NiAg5In6 (C2/m)

NiAg5In6 was modelled from NiIn (P6/mmm) by replacing 83.3% of the Ni by Ag in an ordered pattern.

Method
The geometry is from r2SCAN (VASP, 450 eV cutoff) under symmetry constraints. Values from PBEsol (VASP) and the machine-learned potential PET-OMat-S follow a separate relaxation.

Computing times, on virtual CPUs of a shared Intel Xeon server
Method | k-points | One run
r2SCAN (VASP) | 7×7×7 | 7 min on 16 CPUs
PBEsol (VASP) | 7×7×7 | 2.6 min on 12 CPUs
PET-OMat-S | n/a | under 1 s on 1 CPU
One run is the wall time to compute the 12-atom cell from scratch, at fixed geometry with those k-points, plus any analysis of its bands, orbitals and charges, which differs between methods.

The properties listed below are for a state with no moment on Ni. The density of states is a broadened average over interpolated bands, and can be 20% or more from the value at the Fermi level itself.

Structure
The crystal is monoclinic, C2/m (No. 12), with a = 11.165 Å, b = 9.396 Å, c = 5.696 Å, β = 118.9°. Its sites are Ag 4i (0.2475, 0, 0.488), 2c (0, 0, 1/2), 2d (0, 1/2, 1/2), 2a (0, 0, 0); Ni 2b (0, 1/2, 0); In 4i (0.7378, 0, 0.006), 8j (0.0781, 0.259, 0.309).

Properties
Property | Method and value
Formation energy (eV/atom) | r2SCAN gives −0.036, PBEsol gives −0.029, PET-OMat-S gives −0.020
Volume per atom (Å³) | r2SCAN gives 21.80, PBEsol gives 21.20, PET-OMat-S gives 22.45
Density of states within 0.4 eV of E_F (states/eV per atom) | r2SCAN gives 0.35, PBEsol gives 0.36

It has no band gap in r2SCAN.

Stability
At 0 K, PET-OMat-S finds a vibration that is very soft or unstable. Its r2SCAN energy of mixing from NiIn and AgIn in the P6/mmm structure is +17 meV/atom.